Relaxed structures: TaMoCo4Pt2

One point defect at a time was put into TaMoCo4Pt2: Mo-on-Ta antisite; Pt-on-Ta antisite; Ta-on-Pt antisite (site 1 of 2). The perfect cell has 32 atoms. Its lattice was held, and the atoms relaxed.

TaMoCo4Pt2 (Amm2), spin-polarized, relaxed in r2SCAN:
{"group": "Amm2", "cell": {"a": 4.296, "b": 5.377, "c": 9.037}, "sites": [["Co", "4d", 0, 0.2495, 0.0777], ["Co", "4e", 0.5, 0.2443, 0.4195], ["Mo", "2a", 0, 0, 0.3456], ["Pt", "2a", 0, 0, 0.8376], ["Pt", "2b", 0.5, 0, 0.1647], ["Ta", "2b", 0.5, 0, 0.6577]]}

A neutral Mo-on-Ta antisite in TaMoCo4Pt2 (Amm2), 32-atom cell, spin-polarized, relaxed in r2SCAN:
{"group": "Cmm2", "cell": {"a": 8.591, "b": 10.755, "c": 9.037}, "sites": [["Co", "4e", 0, 0.122, 0.5799], ["Co", "4e", 0, 0.1273, 0.0808], ["Co", "4e", 0, 0.3726, 0.0815], ["Co", "4e", 0, 0.3795, 0.5781], ["Co", "8f", 0.2482, 0.3765, 0.4213], ["Co", "8f", 0.2498, 0.3757, 0.9227], ["Mo", "2b", 0, 0.5, 0.3449], ["Mo", "4c", 0.25, 0.25, 0.1542], ["Mo", "4d", 0.2494, 0, 0.6552], ["Pt", "2a", 0, 0, 0.8351], ["Pt", "2b", 0, 0.5, 0.8347], ["Pt", "4c", 0.25, 0.25, 0.6617], ["Pt", "4d", 0.2483, 0.5, 0.1643], ["Pt", "4e", 0, 0.2506, 0.3356], ["Ta", "2a", 0, 0, 0.3415], ["Ta", "4e", 0, 0.25, 0.8427]]}

A neutral Mo-on-Ta antisite in TaMoCo4Pt2 (Amm2), 32-atom cell, spin-polarized, relaxed in PBEsol:
{"group": "Cmm2", "cell": {"a": 8.395, "b": 10.745, "c": 8.967}, "sites": [["Co", "4e", 0, 0.1223, 0.5818], ["Co", "4e", 0, 0.1266, 0.0828], ["Co", "4e", 0, 0.3735, 0.0837], ["Co", "4e", 0, 0.3792, 0.5795], ["Co", "8f", 0.2477, 0.3764, 0.4199], ["Co", "8f", 0.2498, 0.3763, 0.9214], ["Mo", "2b", 0, 0.5, 0.3464], ["Mo", "4c", 0.25, 0.25, 0.1508], ["Mo", "4d", 0.2493, 0, 0.6524], ["Pt", "2a", 0, 0, 0.8378], ["Pt", "2b", 0, 0.5, 0.8375], ["Pt", "4c", 0.25, 0.25, 0.6587], ["Pt", "4d", 0.2481, 0.5, 0.1615], ["Pt", "4e", 0, 0.2506, 0.3381], ["Ta", "2a", 0, 0, 0.3441], ["Ta", "4e", 0, 0.2499, 0.845]]}

A neutral Pt-on-Ta antisite in TaMoCo4Pt2 (Amm2), 32-atom cell, spin-polarized, relaxed in r2SCAN:
{"group": "Cmm2", "cell": {"a": 8.591, "b": 10.755, "c": 9.037}, "sites": [["Co", "4e", 0, 0.1223, 0.5802], ["Co", "4e", 0, 0.1259, 0.0794], ["Co", "4e", 0, 0.3711, 0.0813], ["Co", "4e", 0, 0.3761, 0.5807], ["Co", "8f", 0.2472, 0.3793, 0.421], ["Co", "8f", 0.2499, 0.1253, 0.9223], ["Mo", "4c", 0.25, 0.25, 0.1543], ["Mo", "4d", 0.2495, 0, 0.6594], ["Pt", "2a", 0, 0, 0.8345], ["Pt", "2b", 0, 0.5, 0.3404], ["Pt", "2b", 0, 0.5, 0.8365], ["Pt", "4c", 0.25, 0.25, 0.662], ["Pt", "4d", 0.2488, 0, 0.1631], ["Pt", "4e", 0, 0.2475, 0.3356], ["Ta", "2a", 0, 0, 0.3405], ["Ta", "4e", 0, 0.2505, 0.8416]]}

A neutral Pt-on-Ta antisite in TaMoCo4Pt2 (Amm2), 32-atom cell, spin-polarized, relaxed in PBEsol:
{"group": "Cmm2", "cell": {"a": 8.395, "b": 10.745, "c": 8.967}, "sites": [["Co", "4e", 0, 0.1216, 0.5826], ["Co", "4e", 0, 0.125, 0.081], ["Co", "4e", 0, 0.3725, 0.0821], ["Co", "4e", 0, 0.3758, 0.5827], ["Co", "8f", 0.2484, 0.3766, 0.4201], ["Co", "8f", 0.2499, 0.1234, 0.9211], ["Mo", "4c", 0.25, 0.25, 0.1495], ["Mo", "4d", 0.2499, 0, 0.6549], ["Pt", "2a", 0, 0, 0.8368], ["Pt", "2b", 0, 0.5, 0.3422], ["Pt", "2b", 0, 0.5, 0.8386], ["Pt", "4c", 0.25, 0.25, 0.6591], ["Pt", "4d", 0.2481, 0, 0.1624], ["Pt", "4e", 0, 0.2484, 0.3376], ["Ta", "2a", 0, 0, 0.3445], ["Ta", "4e", 0, 0.2505, 0.8445]]}

A neutral Ta-on-Pt antisite (site 1 of 2) in TaMoCo4Pt2 (Amm2), 32-atom cell, spin-polarized, relaxed in r2SCAN:
{"group": "Cmm2", "cell": {"a": 8.591, "b": 10.755, "c": 9.037}, "sites": [["Co", "4e", 0, 0.1227, 0.4175], ["Co", "4e", 0, 0.1292, 0.9148], ["Co", "4e", 0, 0.3739, 0.4231], ["Co", "4e", 0, 0.3768, 0.9197], ["Co", "8f", 0.2488, 0.1258, 0.0845], ["Co", "8f", 0.2498, 0.1231, 0.5834], ["Mo", "2a", 0, 0, 0.6523], ["Mo", "2b", 0, 0.5, 0.6568], ["Mo", "4e", 0, 0.2525, 0.1549], ["Pt", "2b", 0, 0.5, 0.1602], ["Pt", "4c", 0.25, 0.25, 0.3353], ["Pt", "4d", 0.2484, 0, 0.8377], ["Pt", "4e", 0, 0.2503, 0.6603], ["Ta", "2a", 0, 0, 0.1442], ["Ta", "4c", 0.25, 0.25, 0.8447], ["Ta", "4d", 0.2417, 0.5, 0.3494]]}

A neutral Ta-on-Pt antisite (site 1 of 2) in TaMoCo4Pt2 (Amm2), 32-atom cell, spin-polarized, relaxed in PBEsol:
{"group": "Cmm2", "cell": {"a": 8.395, "b": 10.745, "c": 8.967}, "sites": [["Co", "4e", 0, 0.1223, 0.4163], ["Co", "4e", 0, 0.1261, 0.9178], ["Co", "4e", 0, 0.3703, 0.4226], ["Co", "4e", 0, 0.3762, 0.9184], ["Co", "8f", 0.2495, 0.3756, 0.5838], ["Co", "8f", 0.2497, 0.1246, 0.0844], ["Mo", "2a", 0, 0, 0.6506], ["Mo", "2b", 0, 0.5, 0.6538], ["Mo", "4e", 0, 0.2504, 0.151], ["Pt", "2b", 0, 0.5, 0.1569], ["Pt", "4c", 0.25, 0.25, 0.3353], ["Pt", "4d", 0.2488, 0, 0.8385], ["Pt", "4e", 0, 0.2492, 0.6594], ["Ta", "2a", 0, 0, 0.1529], ["Ta", "4c", 0.25, 0.25, 0.8452], ["Ta", "4d", 0.2379, 0.5, 0.3519]]}
